Relaxed structures: GaSe

Sheets with different numbers of (0001) layers were taken from layered GaSe, stacked as in the bulk. Each sheet stands free in vacuum, and its atoms and in-plane lattice relaxed.

GaSe (P63/mmc), relaxed in PBE+D3(BJ) (Quantum ESPRESSO):
{"group": "P6_3/mmc", "cell": {"a": 3.767, "c": 15.901}, "sites": [["Ga", "4f", "1/3", "2/3", 0.1732], ["Se", "4f", "1/3", "2/3", 0.599]]}

A sheet of GaSe (P63/mmc), 1 layer, relaxed in PBE+D3(BJ) (Quantum ESPRESSO):
4
Lattice="3.7669 0 0 -1.8835 3.2623 0 0 0 17.8236" pbc="T T F"
Se 0 2.175 6.503
Ga 1.883 1.087 7.689
Ga 1.883 1.087 10.135
Se 0 2.175 11.32

A sheet of GaSe (P63/mmc), 2 layers, relaxed in PBE+D3(BJ) (Quantum ESPRESSO):
8
Lattice="3.7663 0 0 -1.8832 3.2617 0 0 0 25.8066" pbc="T T F"
Se 0 2.174 6.507
Ga 1.883 1.087 7.692
Ga 1.883 1.087 10.135
Se 0 2.174 11.317
Se 1.883 1.087 14.489
Ga 0 2.174 15.672
Ga 0 2.174 18.114
Se 1.883 1.087 19.3

A sheet of GaSe (P63/mmc), 3 layers, relaxed in PBE+D3(BJ) (Quantum ESPRESSO):
12
Lattice="3.7673 0 0 -1.8836 3.2626 0 0 0 33.7896" pbc="T T F"
Se 0 2.175 6.462
Ga 1.884 1.088 7.647
Ga 1.884 1.088 10.092
Se 0 2.175 11.276
Se 1.884 1.088 14.489
Ga 0 2.175 15.672
Ga 0 2.175 18.117
Se 1.884 1.088 19.3
Se 0 2.175 22.514
Ga 1.884 1.088 23.698
Ga 1.884 1.088 26.143
Se 0 2.175 27.328

A sheet of GaSe (P63/mmc), 4 layers, relaxed in PBE+D3(BJ) (Quantum ESPRESSO):
16
Lattice="3.7653 0 0 -1.8827 3.2609 0 0 0 41.7726" pbc="T T F"
Se 0 2.174 6.513
Ga 1.883 1.087 7.698
Ga 1.883 1.087 10.142
Se 0 2.174 11.325
Se 1.883 1.087 14.504
Ga 0 2.174 15.686
Ga 0 2.174 18.128
Se 1.883 1.087 19.309
Se 0 2.174 22.463
Ga 1.883 1.087 23.645
Ga 1.883 1.087 26.087
Se 0 2.174 27.269
Se 1.883 1.087 30.448
Ga 0 2.174 31.631
Ga 0 2.174 34.075
Se 1.883 1.087 35.26
